Relaxed structures: Zn3Hg3Se5Te

In Zn3Hg3Se5Te, every Hg atom was replaced by Be, Mg or Pb. Each began in the structure of Zn3Hg3Se5Te, and the atoms and the lattice relaxed within its symmetry.

Zn3Hg3Se5Te (P3m1), relaxed in r2SCAN+SOC:
{"group": "P3m1", "cell": {"a": 4.209, "c": 20.966}, "sites": [["Hg", "1b", "1/3", "2/3", 0.4877], ["Hg", "1c", "2/3", "1/3", 0.1624], ["Hg", "1c", "2/3", "1/3", 0.6618], ["Se", "1a", 0, 0, 0.2115], ["Se", "1b", "1/3", "2/3", 0.3617], ["Se", "1b", "1/3", "2/3", 0.885], ["Se", "1c", "2/3", "1/3", 0.0362], ["Se", "1c", "2/3", "1/3", 0.5379], ["Te", "1a", 0, 0, 0.7246], ["Zn", "1a", 0, 0, 0.3281], ["Zn", "1a", 0, 0, 0.8507], ["Zn", "1b", "1/3", "2/3", 0.0024]]}

Zn3Be3Se5Te (P3m1), relaxed in r2SCAN:
{"group": "P3m1", "cell": {"a": 3.892, "c": 19.083}, "sites": [["Be", "1b", "1/3", "2/3", 0.498], ["Be", "1c", "2/3", "1/3", 0.1715], ["Be", "1c", "2/3", "1/3", 0.6503], ["Se", "1a", 0, 0, 0.2067], ["Se", "1b", "1/3", "2/3", 0.3817], ["Se", "1b", "1/3", "2/3", 0.8808], ["Se", "1c", "2/3", "1/3", 0.0552], ["Se", "1c", "2/3", "1/3", 0.5336], ["Te", "1a", 0, 0, 0.696], ["Zn", "1a", 0, 0, 0.3347], ["Zn", "1a", 0, 0, 0.8333], ["Zn", "1b", "1/3", "2/3", 0.0083]]}

Zn3Be3Se5Te (P3m1), relaxed in PBEsol:
{"group": "P3m1", "cell": {"a": 3.866, "c": 18.962}, "sites": [["Be", "1b", "1/3", "2/3", 0.4985], ["Be", "1c", "2/3", "1/3", 0.172], ["Be", "1c", "2/3", "1/3", 0.6502], ["Se", "1a", 0, 0, 0.2065], ["Se", "1b", "1/3", "2/3", 0.382], ["Se", "1b", "1/3", "2/3", 0.8806], ["Se", "1c", "2/3", "1/3", 0.0554], ["Se", "1c", "2/3", "1/3", 0.5334], ["Te", "1a", 0, 0, 0.6956], ["Zn", "1a", 0, 0, 0.3346], ["Zn", "1a", 0, 0, 0.8329], ["Zn", "1b", "1/3", "2/3", 0.0083]]}

Zn3Be3Se5Te (P3m1), relaxed in r2SCAN+SOC:
{"group": "P3m1", "cell": {"a": 3.892, "c": 19.084}, "sites": [["Be", "1b", "1/3", "2/3", 0.498], ["Be", "1c", "2/3", "1/3", 0.1715], ["Be", "1c", "2/3", "1/3", 0.6502], ["Se", "1a", 0, 0, 0.2067], ["Se", "1b", "1/3", "2/3", 0.3817], ["Se", "1b", "1/3", "2/3", 0.8808], ["Se", "1c", "2/3", "1/3", 0.0552], ["Se", "1c", "2/3", "1/3", 0.5336], ["Te", "1a", 0, 0, 0.696], ["Zn", "1a", 0, 0, 0.3347], ["Zn", "1a", 0, 0, 0.8333], ["Zn", "1b", "1/3", "2/3", 0.0083]]}

Zn3Mg3Se5Te (P3m1), relaxed in r2SCAN:
{"group": "P3m1", "cell": {"a": 4.151, "c": 20.521}, "sites": [["Mg", "1b", "1/3", "2/3", 0.4912], ["Mg", "1c", "2/3", "1/3", 0.1662], ["Mg", "1c", "2/3", "1/3", 0.6598], ["Se", "1a", 0, 0, 0.2089], ["Se", "1b", "1/3", "2/3", 0.3657], ["Se", "1b", "1/3", "2/3", 0.884], ["Se", "1c", "2/3", "1/3", 0.0407], ["Se", "1c", "2/3", "1/3", 0.5348], ["Te", "1a", 0, 0, 0.7193], ["Zn", "1a", 0, 0, 0.3283], ["Zn", "1a", 0, 0, 0.8477], ["Zn", "1b", "1/3", "2/3", 0.0035]]}

Zn3Mg3Se5Te (P3m1), relaxed in PBEsol:
{"group": "P3m1", "cell": {"a": 4.127, "c": 20.48}, "sites": [["Mg", "1b", "1/3", "2/3", 0.4906], ["Mg", "1c", "2/3", "1/3", 0.1657], ["Mg", "1c", "2/3", "1/3", 0.6601], ["Se", "1a", 0, 0, 0.2092], ["Se", "1b", "1/3", "2/3", 0.365], ["Se", "1b", "1/3", "2/3", 0.8842], ["Se", "1c", "2/3", "1/3", 0.0399], ["Se", "1c", "2/3", "1/3", 0.535], ["Te", "1a", 0, 0, 0.7206], ["Zn", "1a", 0, 0, 0.3282], ["Zn", "1a", 0, 0, 0.8483], ["Zn", "1b", "1/3", "2/3", 0.0033]]}

Zn3Mg3Se5Te (P3m1), relaxed in r2SCAN+SOC:
{"group": "P3m1", "cell": {"a": 4.151, "c": 20.522}, "sites": [["Mg", "1b", "1/3", "2/3", 0.4912], ["Mg", "1c", "2/3", "1/3", 0.1662], ["Mg", "1c", "2/3", "1/3", 0.6598], ["Se", "1a", 0, 0, 0.2089], ["Se", "1b", "1/3", "2/3", 0.3657], ["Se", "1b", "1/3", "2/3", 0.884], ["Se", "1c", "2/3", "1/3", 0.0407], ["Se", "1c", "2/3", "1/3", 0.5348], ["Te", "1a", 0, 0, 0.7193], ["Zn", "1a", 0, 0, 0.3283], ["Zn", "1a", 0, 0, 0.8477], ["Zn", "1b", "1/3", "2/3", 0.0035]]}

Zn3Pb3Se5Te (P3m1), unstable to distortion according to a learned potential, relaxed in r2SCAN:
{"group": "P3m1", "cell": {"a": 4.114, "c": 25.093}, "sites": [["Pb", "1b", "1/3", "2/3", 0.4829], ["Pb", "1c", "2/3", "1/3", 0.1547], ["Pb", "1c", "2/3", "1/3", 0.679], ["Se", "1a", 0, 0, 0.2163], ["Se", "1b", "1/3", "2/3", 0.3452], ["Se", "1b", "1/3", "2/3", 0.8866], ["Se", "1c", "2/3", "1/3", 0.0165], ["Se", "1c", "2/3", "1/3", 0.5451], ["Te", "1a", 0, 0, 0.751], ["Zn", "1a", 0, 0, 0.3198], ["Zn", "1a", 0, 0, 0.8627], ["Zn", "1b", "1/3", "2/3", 0.9901]]}

Zn3Pb3Se5Te (P3m1), unstable to distortion according to a learned potential, relaxed in PBEsol:
{"group": "P3m1", "cell": {"a": 4.087, "c": 24.607}, "sites": [["Pb", "1b", "1/3", "2/3", 0.4822], ["Pb", "1c", "2/3", "1/3", 0.154], ["Pb", "1c", "2/3", "1/3", 0.6764], ["Se", "1a", 0, 0, 0.217], ["Se", "1b", "1/3", "2/3", 0.3472], ["Se", "1b", "1/3", "2/3", 0.8869], ["Se", "1c", "2/3", "1/3", 0.0182], ["Se", "1c", "2/3", "1/3", 0.5459], ["Te", "1a", 0, 0, 0.7501], ["Zn", "1a", 0, 0, 0.3203], ["Zn", "1a", 0, 0, 0.8614], ["Zn", "1b", "1/3", "2/3", 0.9904]]}

Zn3Pb3Se5Te (P3m1), unstable to distortion according to a learned potential, relaxed in r2SCAN+SOC:
{"group": "P3m1", "cell": {"a": 4.105, "c": 25.261}, "sites": [["Pb", "1b", "1/3", "2/3", 0.4832], ["Pb", "1c", "2/3", "1/3", 0.1551], ["Pb", "1c", "2/3", "1/3", 0.6798], ["Se", "1a", 0, 0, 0.2163], ["Se", "1b", "1/3", "2/3", 0.3445], ["Se", "1b", "1/3", "2/3", 0.8864], ["Se", "1c", "2/3", "1/3", 0.0157], ["Se", "1c", "2/3", "1/3", 0.545], ["Te", "1a", 0, 0, 0.7513], ["Zn", "1a", 0, 0, 0.3197], ["Zn", "1a", 0, 0, 0.8631], ["Zn", "1b", "1/3", "2/3", 0.99]]}

Zn3Pb3Se5Te (P3m1), held on the lattice of Zn3Hg3Se5Te, relaxed in r2SCAN:
{"group": "P3m1", "cell": {"a": 4.214, "c": 21.022}, "sites": [["Pb", "1b", "1/3", "2/3", 0.4756], ["Pb", "1c", "2/3", "1/3", 0.1534], ["Pb", "1c", "2/3", "1/3", 0.6736], ["Se", "1a", 0, 0, 0.2161], ["Se", "1b", "1/3", "2/3", 0.3375], ["Se", "1b", "1/3", "2/3", 0.8862], ["Se", "1c", "2/3", "1/3", 0.0143], ["Se", "1c", "2/3", "1/3", 0.5392], ["Te", "1a", 0, 0, 0.751], ["Zn", "1a", 0, 0, 0.33], ["Zn", "1a", 0, 0, 0.8728], ["Zn", "1b", "1/3", "2/3", 0.0003]]}

Zn3Pb3Se5Te (P3m1), held on the lattice of Zn3Hg3Se5Te, relaxed in PBEsol:
{"group": "P3m1", "cell": {"a": 4.188, "c": 20.834}, "sites": [["Pb", "1b", "1/3", "2/3", 0.4715], ["Pb", "1c", "2/3", "1/3", 0.1551], ["Pb", "1c", "2/3", "1/3", 0.6716], ["Se", "1a", 0, 0, 0.2199], ["Se", "1b", "1/3", "2/3", 0.3312], ["Se", "1b", "1/3", "2/3", 0.8862], ["Se", "1c", "2/3", "1/3", 0.0147], ["Se", "1c", "2/3", "1/3", 0.5369], ["Te", "1a", 0, 0, 0.7503], ["Zn", "1a", 0, 0, 0.3375], ["Zn", "1a", 0, 0, 0.8734], ["Zn", "1b", "1/3", "2/3", 0.0017]]}

Zn3Pb3Se5Te (P3m1), held on the lattice of Zn3Hg3Se5Te, relaxed in r2SCAN+SOC:
{"group": "P3m1", "cell": {"a": 4.208, "c": 20.967}, "sites": [["Pb", "1b", "1/3", "2/3", 0.4752], ["Pb", "1c", "2/3", "1/3", 0.1536], ["Pb", "1c", "2/3", "1/3", 0.6735], ["Se", "1a", 0, 0, 0.2163], ["Se", "1b", "1/3", "2/3", 0.3366], ["Se", "1b", "1/3", "2/3", 0.886], ["Se", "1c", "2/3", "1/3", 0.0139], ["Se", "1c", "2/3", "1/3", 0.5391], ["Te", "1a", 0, 0, 0.7509], ["Zn", "1a", 0, 0, 0.331], ["Zn", "1a", 0, 0, 0.8732], ["Zn", "1b", "1/3", "2/3", 0.0006]]}
